Relaxed structures: BaSrLaRuO6

A uniaxial stress strained BaSrLaRuO6 along [11-20]. Positive strain is tensile. The atoms and the rest of the lattice relaxed, so that the only stress is the imposed one.

BaSrLaRuO6 (R3), -1.5% uniaxial strain along [11-20], spin-polarized, not the ground state, relaxed in HSE06:
10
Lattice="2.943 1.7224 -4.8008 -0.016 -3.5204 -4.8383 -3.0087 1.7413 -4.8341" pbc="T T T"
Ba -0.055 -0.002 -10.825
La 2.917 -1.798 -9.636
O 0.26 1.445 -8.48
O 0.996 -1.26 -8.353
O -1.656 -0.524 -8.196
Ru -0.038 -0.026 -7.235
O 1.59 0.577 -6.337
O -1.114 1.091 -6.066
O -0.254 -1.458 -5.933
Sr -0.086 -0.097 -3.707

BaSrLaRuO6 (R3), -1.5% uniaxial strain along [11-20], spin-polarized, not the ground state, relaxed in PBEsol:
10
Lattice="2.9299 1.7205 -4.7548 -0.0199 -3.5146 -4.7936 -3.0101 1.7433 -4.7954" pbc="T T T"
Ba -0.065 0.002 -10.72
La 2.901 -1.793 -9.543
O 0.272 1.459 -8.404
O 0.969 -1.273 -8.296
O -1.681 -0.486 -8.138
Ru -0.046 -0.024 -7.171
O 1.595 0.553 -6.268
O -1.105 1.101 -5.981
O -0.285 -1.47 -5.88
Sr -0.096 -0.09 -3.694

BaSrLaRuO6 (R3), -1.5% uniaxial strain along [11-20], spin-polarized, not the ground state, relaxed in r2SCAN:
10
Lattice="2.9549 1.7338 -4.8077 -0.0183 -3.5334 -4.8429 -3.0206 1.7501 -4.8419" pbc="T T T"
Ba -0.058 -0.001 -10.84
La 2.926 -1.799 -9.646
O 0.268 1.464 -8.489
O 0.993 -1.269 -8.372
O -1.672 -0.51 -8.215
Ru -0.039 -0.023 -7.245
O 1.602 0.578 -6.343
O -1.118 1.098 -6.061
O -0.26 -1.469 -5.941
Sr -0.085 -0.091 -3.715

BaSrLaRuO6 (R3), +1.5% uniaxial strain along [11-20], spin-polarized, not the ground state, relaxed in HSE06:
10
Lattice="3.0661 1.7549 -4.7736 0.0024 -3.4376 -4.7453 -3.0669 1.7582 -4.7729" pbc="T T T"
Ba 0.014 0.036 -10.671
O 1.129 -1.088 -8.268
O -1.568 -0.308 -8.262
O 0.463 1.604 -8.206
Ru 0.001 0.036 -7.144
O -0.368 -1.536 -6.049
O 1.502 0.457 -5.966
O -1.154 1.073 -5.959
La 0.002 -3.437 -4.746
Sr -0.012 0.063 -3.787

BaSrLaRuO6 (R3), +1.5% uniaxial strain along [11-20], spin-polarized, not the ground state, relaxed in PBEsol:
10
Lattice="3.0617 1.7533 -4.7372 0.0049 -3.4252 -4.7041 -3.0591 1.7575 -4.7339" pbc="T T T"
La 0.007 0.086 -14.171
Ba 0.019 0.043 -10.577
O 1.124 -1.098 -8.213
O -1.575 -0.279 -8.208
O 0.49 1.611 -8.149
Ru 0.003 0.041 -7.087
O -0.383 -1.535 -5.994
O 1.514 0.446 -5.907
O -1.147 1.092 -5.9
Sr -0.011 0.064 -3.758

BaSrLaRuO6 (R3), +1.5% uniaxial strain along [11-20], spin-polarized, not the ground state, relaxed in r2SCAN:
10
Lattice="3.0803 1.7621 -4.7842 0.0059 -3.4465 -4.7517 -3.0772 1.7672 -4.7803" pbc="T T T"
Ba 0.02 0.042 -10.693
O 1.141 -1.091 -8.29
O -1.577 -0.291 -8.285
O 0.48 1.622 -8.219
Ru 0.004 0.04 -7.157
O -0.369 -1.553 -6.072
O 1.512 0.457 -5.968
O -1.16 1.078 -5.963
La 0.006 -3.445 -4.75
Sr -0.011 0.068 -3.778

BaSrLaRuO6 (R3), +3% uniaxial strain along [11-20], spin-polarized, not the ground state, relaxed in HSE06:
10
Lattice="3.1036 1.759 -4.7784 0.006 -3.3766 -4.7222 -3.12 1.7758 -4.783" pbc="T T T"
Ba 0.027 0.08 -10.654
O 1.15 -0.972 -8.313
O -1.584 -0.23 -8.272
O 0.436 1.682 -8.147
Ru -0.005 0.075 -7.139
O -0.362 -1.577 -6.161
O 1.494 0.457 -5.944
O -1.169 1.042 -5.904
La 0.007 -3.371 -4.721
Sr -0.034 0.15 -3.743

BaSrLaRuO6 (R3), +3% uniaxial strain along [11-20], spin-polarized, not the ground state, relaxed in PBEsol:
10
Lattice="3.0975 1.7546 -4.7455 0.0116 -3.3581 -4.6824 -3.1138 1.7781 -4.7476" pbc="T T T"
Ba 0.034 0.092 -10.568
La -3.101 -1.576 -9.425
O 1.149 -0.973 -8.264
O -1.593 -0.192 -8.221
O 0.462 1.695 -8.092
Ru -0.004 0.083 -7.086
O -0.377 -1.579 -6.119
O 1.504 0.445 -5.887
O -1.163 1.06 -5.846
Sr -0.035 0.151 -3.713

BaSrLaRuO6 (R3), +3% uniaxial strain along [11-20], spin-polarized, not the ground state, relaxed in r2SCAN:
10
Lattice="3.1168 1.7617 -4.7886 0.0106 -3.3876 -4.7315 -3.1317 1.7832 -4.7905" pbc="T T T"
Ba 0.031 0.084 -10.679
O 1.163 -0.981 -8.331
O -1.594 -0.218 -8.296
O 0.455 1.692 -8.165
Ru -0.002 0.074 -7.153
O -0.366 -1.594 -6.181
O 1.503 0.454 -5.946
O -1.177 1.046 -5.911
La 0.012 -3.382 -4.728
Sr -0.034 0.146 -3.739

BaSrLaRuO6 (R3), +3% uniaxial strain along [11-20], other dimensions held, spin-polarized, not the ground state, relaxed in HSE06:
10
Lattice="3.1118 1.7443 -4.7789 0 -3.4885 -4.7789 -3.1118 1.7443 -4.7789" pbc="T T T"
Ba 0.014 -0.019 -10.691
O 1.148 -1.142 -8.273
O -1.567 -0.387 -8.289
O 0.462 1.553 -8.249
Ru -0.001 -0.002 -7.167
O -0.378 -1.547 -6.025
O 1.507 0.45 -5.977
O -1.178 1.06 -5.996
Sr -0.009 0.036 -3.844
La 0 -0.003 -0.005

BaSrLaRuO6 (R3), +3% uniaxial strain along [11-20], other dimensions held, spin-polarized, not the ground state, relaxed in PBEsol:
10
Lattice="3.1056 1.7408 -4.7399 0 -3.4816 -4.7399 -3.1056 1.7408 -4.7399" pbc="T T T"
Ba 0.014 -0.017 -10.595
La -0.001 3.479 -9.479
O 1.14 -1.162 -8.216
O -1.579 -0.367 -8.236
O 0.489 1.554 -8.195
Ru -0.001 -0.002 -7.108
O -0.398 -1.548 -5.968
O 1.518 0.436 -5.919
O -1.173 1.077 -5.94
Sr -0.01 0.031 -3.812

BaSrLaRuO6 (R3), +3% uniaxial strain along [11-20], other dimensions held, spin-polarized, not the ground state, relaxed in r2SCAN:
10
Lattice="3.1243 1.7513 -4.7864 0 -3.5025 -4.7864 -3.1243 1.7513 -4.7864" pbc="T T T"
Ba 0.014 -0.017 -10.713
O 1.154 -1.157 -8.289
O -1.581 -0.38 -8.311
O 0.479 1.564 -8.267
Ru -0.001 -0.002 -7.178
O -0.384 -1.559 -6.036
O 1.517 0.45 -5.981
O -1.187 1.068 -6.005
La 3.124 1.749 -4.789
Sr -0.01 0.034 -3.834
